Computed properties of Pb2Zn2S3Se (P3m1)

This crystal was built from Pb2Cd2S3Se (P3m1; itself made from CdS by substitution) by replacing Cd by Zn.

How was it computed?
Structure relaxed by PBEsol in the program VASP. Also run on that structure: the hybrid HSE06@PBE (GPAW) and GLLB-SC (GPAW). Relaxed separately: the machine-learned potential PET-OMat-S.

Computing times, on virtual CPUs of a shared server
Method | k-points | One run
PBEsol (VASP) | 7×7×2 | not given
GLLB-SC (GPAW) | 7×7×2 | 63 s on 2 CPUs
HSE06@PBE (GPAW) | 4×4×1 | 68 s on 2 CPUs
PET-OMat-S | n/a | under 1 s on 1 CPU
One run is the wall time to compute the 8-atom cell from scratch, at fixed geometry with those k-points, plus any analysis of its bands, orbitals and charges, which differs between methods.

A machine-learned potential finds that this structure, once disturbed, distorts and gains at least 70 meV per atom. The HSE06@PBE k-mesh misses a band edge, which was reached by a step of 0.20 eV along the PBEsol bands. Spin-orbit coupling is left out of the properties listed below, though the crystal holds Pb. The formation energy's elemental references include the S8 molecule. In PBEsol, the conduction edge lies off the points of symmetry and was only roughly located, which at times puts the electron mass 10% or more off.

Where are the atoms?
The crystal is trigonal (P3m1). Its primitive cell in extended XYZ format, in Å:
8
Lattice="3.9707 0 0 -1.9853 3.4387 0 0 0 15.3998" pbc="T T T"
S 1.985 1.146 2.74
S 0 0 13.615
S 1.985 1.146 10.653
Se 0 0 7.454
Zn 0 0 11.202
Zn 1.985 1.146 8.254
Pb 0 0 4.217
Pb 1.985 1.146 15.076

What does the calculation predict?
Property | Method and value
Band gap (eV) | PBEsol gives 0.74, HSE06@PBE gives 1.53, GLLB-SC gives 1.91
Formation energy (eV/atom) | PBEsol gives −0.494, PET-OMat-S gives −0.537
Volume per atom (Å³) | PBEsol gives 26.28, PET-OMat-S gives 27.88
Harmonic-mean electron mass (m_e) | PBEsol gives 0.696
Harmonic-mean hole mass (m_e) | PBEsol gives 0.40

In PBEsol the gap is indirect; the valence edge is mainly Se p; the conduction edge is mainly Pb p and S p.

What is known of its stability?
At 0 K, PET-OMat-S finds a vibration that is very soft or unstable.